Relaxed structures: GaBNP

In GaBNP, every Ga atom was replaced by Al or In. Each began in the structure of GaBNP, and the atoms and the lattice relaxed within its symmetry.

GaBNP (P3m1), unstable to distortion according to a learned potential, relaxed in PBE+D3(BJ) (VASP):
{"group": "P3m1", "cell": {"a": 3.081, "c": 13.526}, "sites": [["B", "1a", 0, 0, 0.619], ["B", "1a", 0, 0, 0.8664], ["Ga", "1a", 0, 0, 0.1088], ["Ga", "1a", 0, 0, 0.4587], ["N", "1c", "2/3", "1/3", 0.1117], ["N", "1c", "2/3", "1/3", 0.6326], ["P", "1b", "1/3", "2/3", 0.3385], ["P", "1b", "1/3", "2/3", 0.8642]]}

AlBNP (P3m1), unstable to distortion according to a learned potential, relaxed in PBE+D3(BJ) (VASP):
{"group": "P3m1", "cell": {"a": 3.048, "c": 13.272}, "sites": [["Al", "1a", 0, 0, 0.11], ["Al", "1a", 0, 0, 0.4544], ["B", "1a", 0, 0, 0.6189], ["B", "1a", 0, 0, 0.87], ["N", "1c", "2/3", "1/3", 0.1114], ["N", "1c", "2/3", "1/3", 0.6314], ["P", "1b", "1/3", "2/3", 0.3353], ["P", "1b", "1/3", "2/3", 0.8685]]}

InBNP (P3m1), unstable to distortion according to a learned potential, relaxed in PBE+D3(BJ) (VASP):
{"group": "P3m1", "cell": {"a": 2.902, "c": 15.398}, "sites": [["B", "1a", 0, 0, 0.6513], ["B", "1a", 0, 0, 0.8779], ["In", "1a", 0, 0, 0.0385], ["In", "1a", 0, 0, 0.4462], ["N", "1c", "2/3", "1/3", 0.2188], ["N", "1c", "2/3", "1/3", 0.6509], ["P", "1b", "1/3", "2/3", 0.2727], ["P", "1b", "1/3", "2/3", 0.8437]]}

AlBNP (P3m1), held on the lattice of GaBNP, relaxed in PBE+D3(BJ) (VASP):
{"group": "P3m1", "cell": {"a": 3.081, "c": 13.526}, "sites": [["Al", "1a", 0, 0, 0.1121], ["Al", "1a", 0, 0, 0.4544], ["B", "1a", 0, 0, 0.6158], ["B", "1a", 0, 0, 0.8693], ["N", "1c", "2/3", "1/3", 0.113], ["N", "1c", "2/3", "1/3", 0.6283], ["P", "1b", "1/3", "2/3", 0.3385], ["P", "1b", "1/3", "2/3", 0.8686]]}
